Crystal record: VPO4F (C2/c)

The starting structure is Materials Project mp-1104878.

Method
VASP relaxed the atoms and the lattice in PBE+U, with PBE PAW potentials (O, F, P, V_pv), a 520 eV cutoff, Gaussian smearing of 0.05 eV, U = 3.25 eV on V d and 5×5×4 k-points along the computed cell's own vectors. r2SCAN was run once at that geometry, with no U, from the same starting spins. The spins are collinear and spin–orbit coupling is left out, so no moment has an orbital part. An atom's moment is the part within a sphere round it, so the atoms' moments needn't add up to the cell's. In a test, such moments on V to Ni lay typically 0.2 to 0.4 μB from measured ordered moments. In a test, a search of spin orders like the one below ended with antiparallel spins for three in four known antiferromagnets, and with parallel ones for seven in eight ferromagnets.

Computing times, on virtual CPUs of a shared server
Method | k-points | Work | Runs | Total CPU time
PBE+U (VASP) | 5×5×4 | 1 cell of 14 atoms, relaxed | 7 | 8.4 h
r2SCAN (VASP) | 5×5×4 | 1 cell of 14 atoms, fixed geometry | 1 | 46 min
A total includes any relaxation, mostly from another method's geometry, and further runs for band edges, spin states, other properties or references, whose cells and meshes can differ.

The PBE+U formation energy is against the pure elements, each relaxed by the same method but with no U on V. It includes the fitted corrections of Wang et al. (2021) that the Materials Project uses: −0.687 eV for each O, −0.462 eV for each F and −1.700 eV for each V. In a test on known compounds, such values lay typically 0.05 eV per atom from measured enthalpies, and over 0.18 in one case of ten. It doesn't show whether the crystal is stable against other compounds.

Results
Net spin moment of the 14-atom cell: PBE+U gives 2.00 μB, r2SCAN gives 2.00 μB
Formation energy: PBE+U gives −2.714 eV/atom
Volume: PBE+U gives 12.33 Å³ per atom

In PBE+U the state given has parallel spins, and a gap at the computed k-points. Its spins started with sizes of 3 μB on V. The crystal was first relaxed from a start with parallel spins, and two other patterns of signs were then tried at that geometry. The first state is the one given. The nearest other had antiparallel spins that cancel, and lay within 1 meV per atom of V of it, above or below. So small a difference leaves the true order open. The relaxation kept the symmetry of the atoms and their starting spins. Any distortions of under 0.02 Å were then averaged out.

Structure
The crystal is monoclinic, C2/c (No. 15), with a = 7.224 Å, b = 7.403 Å, c = 7.294 Å, β = 117.7°. These and the sites are of the conventional cell, and the computed one has 14 atoms.

Element | Site | Position | Spin moment in PBE+U (μB) | Spin moment in r2SCAN (μB)
O | 8f | 0.3254, 0.0019, 0.5808 | 0.00 | 0.00
O | 8f | 0.0983, 0.2577, 0.1494 | −0.04 | −0.05
F | 4e | 0, 0.1670, 3/4 | 0.01 | 0.02
P | 4e | 0, 0.3858, 1/4 | 0.00 | 0.01
V | 4c | 1/4, 1/4, 0 | 1.04 | 1.03